Crystal record: Cd3Mg4O7 (Imm2)

This crystal was modelled from Cd3Zn4O7 (Imm2; itself made from ZnO by substitution) by replacing Zn by Mg.

Method
r2SCAN: meta-GGA DFT (VASP), gave the structure
PBEsol: plane-wave DFT (Quantum ESPRESSO), relaxed for itself
SevenNet-0: machine-learned potential, relaxed for itself

Computing times, on virtual CPUs of a shared Intel Xeon server
Method | k-points | One run
r2SCAN (VASP) | 10×10×10 | not given
PBEsol (Quantum ESPRESSO) | 10×10×10 | 3.9 min on 16 CPUs
SevenNet-0 | n/a | under 1 s on 1 CPU
One run is the wall time to compute the 14-atom cell from scratch, at fixed geometry with those k-points, plus any analysis of its bands, orbitals and charges, which differs between methods.

Structure
The crystal is orthorhombic (Imm2). Its primitive cell in fractional coordinates:
a, b, c = 3.342, 4.83, 12.153 Å; α, β, γ = 78.54°, 97.9°, 90°
O 0.3567 0.8513 0.7134
O 0.7775 0.504 0.5551
O 0.2225 0.059 0.4449
O 0.6433 0.5648 0.2866
O 0.0732 0.2057 0.1463
O 0.5 0.7034 0
O 0.9268 0.3521 0.8537
Mg 0.428 0.5685 0.856
Mg 0.2844 0.7203 0.5688
Mg 0.7156 0.2891 0.4312
Mg 0.572 0.4245 0.144
Cd 0.8527 0.1518 0.7054
Cd 0.1473 0.8573 0.2946
Cd 0 0.9981 0

Mg has 4 O at 1.97 to 2.00 Å; Cd has 4 O at 2.19 to 2.22 Å.

Properties
Property | Method and value
Band gap (eV) | r2SCAN gives 1.69, PBEsol gives 1.16
Formation energy (eV/atom) | r2SCAN gives −2.150, PBEsol gives −1.936, SevenNet-0 gives −1.943
Volume per atom (Å³) | r2SCAN gives 13.60, PBEsol gives 13.58, SevenNet-0 gives 14.18
Bulk modulus (GPa) | SevenNet-0 gives 103
Harmonic-mean electron mass (m_e) | r2SCAN gives 0.284
Harmonic-mean hole mass (m_e) | r2SCAN gives 1.50

In r2SCAN the gap is nearly direct; the valence edge is mainly O p; the conduction edge is mainly Cd s and O s.

Stability
At 0 K, SevenNet-0 finds no imaginary vibration in a supercell of 56 atoms.